Computed properties of Ti2SnPtS8 (P3m1)

The starting structure is that of SnS2 (P-3m1), with 1/2 of the Sn replaced by Ti and 1/4 of the Sn replaced by Pt in one ordered arrangement.

The geometry is from r2SCAN+rVV10 (VASP, 450 eV cutoff) under symmetry constraints. Single-point runs followed with G0W0@HSE06 (VASP).

Computing times, on virtual CPUs of a shared Intel Xeon server
Method | k-points | One run
r2SCAN+rVV10 (VASP) | 9×9×1 | not given
GLLB-SC (GPAW) | 9×9×1 | 3.2 min on 2 CPUs
MN15 (VASP) | 5×5×1 | not given
HSE06 (VASP) | 5×5×1 | not given
G0W0@HSE06 (VASP) | 4×4×1 | not given
One run is the wall time to compute the 12-atom cell from scratch, at fixed geometry with those k-points, plus any analysis of its bands, orbitals and charges, which differs between methods.

The G0W0@HSE06 gap is rough, as its basis and k-mesh aren't fully converged. Spin-orbit coupling is left out of the properties listed below, though the crystal holds Pt. The formation energy's elemental references include the S8 molecule.

data_Ti2SnPtS8
_symmetry_space_group_name_H-M 'P3m1'
_symmetry_Int_Tables_number 156
_cell_length_a 3.516
_cell_length_b 3.516
_cell_length_c 22.73
_cell_angle_alpha 90
_cell_angle_beta 90
_cell_angle_gamma 120
loop_
_atom_site_label
_atom_site_fract_x
_atom_site_fract_y
_atom_site_fract_z
S1 0.3333 0.6667 0.0638
S2 0.6667 0.3333 0.189
S3 0.3333 0.6667 0.2988
S4 0.6667 0.3333 0.4302
S5 0.3333 0.6667 0.5635
S6 0.6667 0.3333 0.6954
S7 0.3333 0.6667 0.8155
S8 0.6667 0.3333 0.9438
Ti1 0 0 0.0038
Ti2 0 0 0.7555
Sn1 0 0 0.4969
Pt1 0 0 0.2439

Property | Method and value
Band gap (eV) | r2SCAN+rVV10 gives 0.39, G0W0@HSE06 gives 1.09
Formation energy (eV/atom) | r2SCAN+rVV10 gives −1.046
Volume per atom (Å³) | r2SCAN+rVV10 gives 20.28
Harmonic-mean electron mass (m_e) | r2SCAN+rVV10 gives 0.924

In r2SCAN+rVV10 the gap is indirect; the valence edge is mainly S p; the conduction edge is mainly Ti d. MN15 typically makes a semiconductor's gap 1.1 eV too wide. The hybrid MN15 in the program VASP disagrees on the band gap, giving 2.47 eV. The tight-binding model GFN1-xTB disagrees on the volume per atom, giving 17.06 Å³. evGW0@r2SCAN in the program VASP has no result, as it failed a test of convergence.